Relaxed structures: HgZn2S3

The outermost plane of S on both faces of a (11-20) film of HgZn2S3 was replaced by Se or Te. The film has 24 atoms in its cell. They relaxed, at the in-plane lattice that an earlier step gave it.

A (11-20) film of HgZn2S3, about 8 Å thick (on the ordered crystal's own axes), relaxed in PBEsol (our DFT code):
24
Lattice="9.6667 0 0 0 6.736 0 0 0 18.8341" pbc="T T F"
S 8.575 1.156 6.068
S 2.593 3.449 6.453
S 5.612 5.663 6.48
Hg 0.206 3.099 6.833
Zn 6.529 0.927 7.008
Zn 3.465 5.435 7.096
Hg 9.573 0.065 8.086
Zn 3.238 2.348 8.368
Zn 6.359 4.559 8.352
S 2.44 0.137 8.515
S 5.581 2.334 8.52
S 8.663 4.508 8.521
S 8.663 1.14 10.313
S 2.44 3.505 10.319
S 5.581 5.702 10.314
Zn 6.359 1.191 10.482
Zn 3.238 5.716 10.466
Hg 9.573 3.433 10.749
Zn 3.465 2.067 11.738
Zn 6.529 4.295 11.826
Hg 0.206 6.467 12.002
S 2.593 0.081 12.382
S 5.612 2.295 12.355
S 8.575 4.524 12.766

A (11-20) film of HgZn2S3, about 8 Å thick (on the ordered crystal's own axes), relaxed in r2SCAN (our DFT code):
24
Lattice="9.6667 0 0 0 6.736 0 0 0 18.8341" pbc="T T F"
S 8.562 1.178 6.003
S 2.599 3.443 6.421
S 5.622 5.658 6.453
Hg 0.196 3.128 6.799
Zn 6.519 0.939 6.962
Zn 3.469 5.435 7.057
Hg 9.57 0.049 8.001
Zn 6.364 4.557 8.341
Zn 3.235 2.343 8.351
S 2.445 0.122 8.503
S 5.584 2.325 8.509
S 8.668 4.503 8.543
S 8.668 1.135 10.291
S 2.445 3.49 10.331
S 5.584 5.693 10.325
Zn 6.364 1.189 10.493
Zn 3.235 5.711 10.483
Hg 9.57 3.417 10.833
Zn 3.469 2.067 11.777
Zn 6.519 4.307 11.872
Hg 0.196 6.496 12.035
S 2.599 0.075 12.413
S 5.622 2.29 12.381
S 8.562 4.546 12.831

A (11-20) film of HgZn2S3, about 8 Å thick (on the ordered crystal's own axes), relaxed in LDA (SIESTA):
24
Lattice="9.6667 0 0 0 6.736 0 0 0 18.8341" pbc="T T F"
S 8.577 1.162 6.056
S 2.582 3.427 6.444
S 5.622 5.645 6.465
Hg 0.182 3.11 6.917
Zn 6.536 0.911 7.042
Zn 3.476 5.404 7.132
Hg 9.591 0.096 8.069
Zn 3.237 2.341 8.357
Zn 6.352 4.565 8.351
S 2.44 0.131 8.532
S 5.576 2.341 8.537
S 8.661 4.546 8.567
S 8.661 1.178 10.267
S 2.44 3.499 10.302
S 5.576 5.709 10.297
Zn 6.352 1.197 10.483
Zn 3.237 5.709 10.477
Hg 9.591 3.464 10.765
Zn 3.476 2.036 11.702
Zn 6.536 4.279 11.792
Hg 0.182 6.478 11.917
S 2.582 0.059 12.39
S 5.622 2.277 12.37
S 8.577 4.53 12.778

A (11-20) film of HgZn2S3, about 8 Å thick (on the ordered crystal's own axes), with Se for the outermost S, relaxed in PBEsol (our DFT code):
24
Lattice="9.6667 0 0 0 6.736 0 0 0 19.6987" pbc="T T F"
Se 8.592 1.149 6.321
S 2.602 3.441 6.885
S 5.611 5.633 6.911
Hg 0.2 3.162 7.281
Zn 6.486 0.915 7.42
Zn 3.466 5.419 7.536
Hg 9.576 0.093 8.486
Zn 3.237 2.343 8.801
Zn 6.365 4.545 8.789
S 2.446 0.13 8.947
S 5.584 2.321 8.954
S 8.669 4.531 8.984
S 8.669 1.163 10.714
S 5.584 5.689 10.745
S 2.446 3.498 10.752
Zn 6.365 1.177 10.91
Zn 3.237 5.711 10.897
Hg 9.576 3.461 11.213
Zn 3.466 2.051 12.163
Zn 6.486 4.283 12.279
Hg 0.2 6.53 12.418
S 2.602 0.073 12.814
S 5.611 2.265 12.788
Se 8.592 4.517 13.378

A (11-20) film of HgZn2S3, about 8 Å thick (on the ordered crystal's own axes), with Se for the outermost S, relaxed in r2SCAN (our DFT code):
24
Lattice="9.6667 0 0 0 6.736 0 0 0 19.6987" pbc="T T F"
Se 8.579 1.185 6.253
S 2.601 3.428 6.856
S 5.624 5.626 6.887
Hg 0.181 3.2 7.267
Zn 6.479 0.926 7.372
Zn 3.473 5.411 7.495
Hg 9.58 0.074 8.383
Zn 3.232 2.33 8.783
Zn 6.372 4.543 8.781
S 2.452 0.108 8.934
S 5.586 2.312 8.94
S 8.674 4.536 9.018
S 8.674 1.168 10.68
S 2.452 3.476 10.765
S 5.586 5.68 10.759
Zn 6.372 1.175 10.918
Zn 3.232 5.698 10.915
Hg 9.58 3.442 11.316
Zn 3.473 2.043 12.203
Zn 6.479 4.294 12.327
Hg 0.181 6.568 12.432
S 2.601 0.06 12.843
S 5.624 2.258 12.812
Se 8.579 4.553 13.446

A (11-20) film of HgZn2S3, about 8 Å thick (on the ordered crystal's own axes), with Se for the outermost S, relaxed in LDA (SIESTA):
24
Lattice="9.6667 0 0 0 6.736 0 0 0 19.6987" pbc="T T F"
Se 8.593 1.155 6.311
S 2.603 3.419 6.872
S 5.615 5.616 6.891
Hg 0.198 3.167 7.353
Zn 6.484 0.896 7.46
Zn 3.474 5.394 7.571
Hg 9.587 0.126 8.492
Zn 3.237 2.338 8.793
Zn 6.356 4.55 8.779
S 2.443 0.127 8.964
S 5.578 2.328 8.977
S 8.664 4.564 9.012
S 8.664 1.196 10.687
S 2.443 3.495 10.735
S 5.578 5.696 10.722
Zn 6.356 1.182 10.919
Zn 3.237 5.706 10.906
Hg 9.587 3.494 11.207
Zn 3.474 2.026 12.128
Zn 6.484 4.264 12.239
Hg 0.198 6.535 12.346
S 2.603 0.051 12.827
S 5.615 2.248 12.808
Se 8.593 4.523 13.388

A (11-20) film of HgZn2S3, about 8 Å thick (on the ordered crystal's own axes), with Te for the outermost S, relaxed in PBEsol (our DFT code):
24
Lattice="9.6667 0 0 0 6.736 0 0 0 19.6987" pbc="T T F"
Te 8.615 1.16 6.07
S 2.612 3.436 6.889
S 5.613 5.591 6.917
Hg 0.191 3.244 7.294
Zn 6.42 0.903 7.385
Zn 3.472 5.4 7.553
Hg 9.58 0.106 8.415
Zn 3.232 2.337 8.804
Zn 6.381 4.524 8.802
S 2.45 0.122 8.947
S 5.584 2.304 8.954
S 8.683 4.554 9.037
S 8.683 1.186 10.661
S 5.584 5.672 10.745
S 2.45 3.49 10.752
Zn 6.381 1.157 10.897
Zn 3.232 5.705 10.894
Hg 9.58 3.474 11.283
Zn 3.472 2.032 12.145
Zn 6.42 4.271 12.314
Hg 0.191 6.612 12.405
S 2.612 0.068 12.809
S 5.613 2.223 12.782
Te 8.615 4.528 13.629

A (11-20) film of HgZn2S3, about 8 Å thick (on the ordered crystal's own axes), with Te for the outermost S, relaxed in r2SCAN (our DFT code):
24
Lattice="9.6667 0 0 0 6.736 0 0 0 19.6987" pbc="T T F"
Te 8.606 1.194 5.994
S 2.611 3.423 6.861
S 5.626 5.584 6.895
Zn 6.415 0.913 7.335
Hg 0.171 3.273 7.275
Zn 3.477 5.394 7.513
Hg 9.577 0.093 8.323
Zn 3.228 2.326 8.788
Zn 6.389 4.523 8.797
S 2.455 0.102 8.933
S 5.589 2.294 8.937
S 8.691 4.561 9.064
S 8.691 1.193 10.635
S 2.455 3.47 10.765
S 5.589 5.662 10.762
Zn 6.389 1.155 10.902
Zn 3.228 5.694 10.911
Hg 9.577 3.461 11.375
Zn 3.477 2.026 12.186
Zn 6.415 4.281 12.364
Hg 0.171 6.641 12.424
S 2.611 0.055 12.837
S 5.626 2.216 12.803
Te 8.606 4.562 13.704

A (11-20) film of HgZn2S3, about 8 Å thick (on the ordered crystal's own axes), with Te for the outermost S, relaxed in LDA (SIESTA):
24
Lattice="9.6667 0 0 0 6.736 0 0 0 19.6987" pbc="T T F"
Te 8.62 1.164 6.075
S 2.619 3.419 6.874
S 5.614 5.575 6.894
Zn 6.424 0.881 7.429
Hg 0.204 3.242 7.359
Zn 3.479 5.383 7.589
Hg 9.583 0.139 8.444
Zn 3.232 2.335 8.797
Zn 6.367 4.528 8.789
S 2.442 0.124 8.964
S 5.576 2.309 8.978
S 8.673 4.581 9.055
S 8.673 1.213 10.643
S 2.442 3.492 10.734
S 5.576 5.677 10.721
Zn 6.367 1.16 10.91
Zn 3.232 5.703 10.901
Hg 9.583 3.507 11.255
Zn 3.479 2.015 12.11
Zn 6.424 4.249 12.27
Hg 0.204 6.61 12.34
S 2.619 0.051 12.825
S 5.614 2.207 12.804
Te 8.62 4.532 13.623
